Relaxed structures: Cu4PtNi2Al

Hydrostatic pressure was applied to Cu4PtNi2Al. The atoms and the lattice relaxed at each pressure.

Cu4PtNi2Al (R-3m), at 3 GPa, relaxed in PBEsol (VASP):
{"group": "R-3m", "cell": {"a": 4.04, "c": 19.858}, "sites": [["Al", "3b", 0, 0, 0.5], ["Cu", "6c", 0, 0, 0.1269], ["Cu", "6c", 0, 0, 0.3782], ["Ni", "6c", 0, 0, 0.2503], ["Pt", "3a", 0, 0, 0]]}

Cu4PtNi2Al (R-3m), at 6 GPa, relaxed in PBEsol (VASP):
{"group": "R-3m", "cell": {"a": 4.021, "c": 19.762}, "sites": [["Al", "3b", 0, 0, 0.5], ["Cu", "6c", 0, 0, 0.1271], ["Cu", "6c", 0, 0, 0.3784], ["Ni", "6c", 0, 0, 0.2504], ["Pt", "3a", 0, 0, 0]]}

Cu4PtNi2Al (R-3m), at 12 GPa, relaxed in PBEsol (VASP):
{"group": "R-3m", "cell": {"a": 3.986, "c": 19.59}, "sites": [["Al", "3b", 0, 0, 0.5], ["Cu", "6c", 0, 0, 0.1273], ["Cu", "6c", 0, 0, 0.3786], ["Ni", "6c", 0, 0, 0.2505], ["Pt", "3a", 0, 0, 0]]}
